La2Co3Al9 (Cmcm)

The starting structure is that of Y2Co3Ga9 (Cmcm), with Ga replaced by Al, and Y replaced by La.

Method
VASP relaxed the atoms and the lattice in PBE, with PBE PAW potentials (Al, Co, La), a 520 eV cutoff, Gaussian smearing of 0.1 eV and 4×4×3 k-points along the computed cell's own vectors. The spins are collinear and spin–orbit coupling is left out, so no moment has an orbital part. An atom's moment is the part within a sphere round it, so the atoms' moments needn't add up to the cell's.

Computing times, on virtual CPUs of a shared server
Method | k-points | Work | Runs | Total CPU time
PBE (VASP) | 4×4×3 | 1 cell of 28 atoms, relaxed | 4 | 4.5 h
A total includes any relaxation, mostly from another method's geometry, and further runs for band edges, spin states, other properties or references, whose cells and meshes can differ.

The PBE formation energy is against the pure elements, each relaxed by the same method, and has no fitted corrections. In a test on known compounds, such values lay typically 0.05 eV per atom from measured enthalpies, and over 0.18 in one case of ten. It doesn't show whether the crystal is stable against other compounds.

Structure
The crystal is orthorhombic, Cmcm (No. 63), with a = 12.950 Å, b = 7.621 Å, c = 9.553 Å. These and the sites are of the conventional cell, and the computed one has 28 atoms.

Element | Site | Position | Spin moment in PBE (μB)
Al | 16h | 0.3331, 0.3315, 0.0698 | 0.00
Al | 8f | 0, 0.3341, 0.0347 | 0.00
Al | 4c | 0, 0.1307, 3/4 | 0.00
Al | 8g | 0.3950, 0.0569, 1/4 | 0.00
Co | 8e | 0.3306, 0, 0 | 0.00
Co | 4a | 0, 0, 0 | 0.00
La | 8g | 0.1608, 0.1675, 1/4 | 0.00

Results
Net spin moment of the 28-atom cell: PBE gives 0.00 μB
Formation energy: PBE gives −0.490 eV/atom
Volume: PBE gives 16.84 Å³ per atom

In PBE the state given has no atom with a moment of 0.1 μB or more, and no gap or one of under 0.1 eV. Its spins started with sizes of 2.5 μB on Co. The crystal was first relaxed from a start with parallel spins, and two other patterns of signs were then tried at that geometry. Both ended with much the same moments as the first. An order that wasn't tried may lie lower. The relaxation kept the symmetry of the atoms and their starting spins. Any distortions of under 0.02 Å were then averaged out.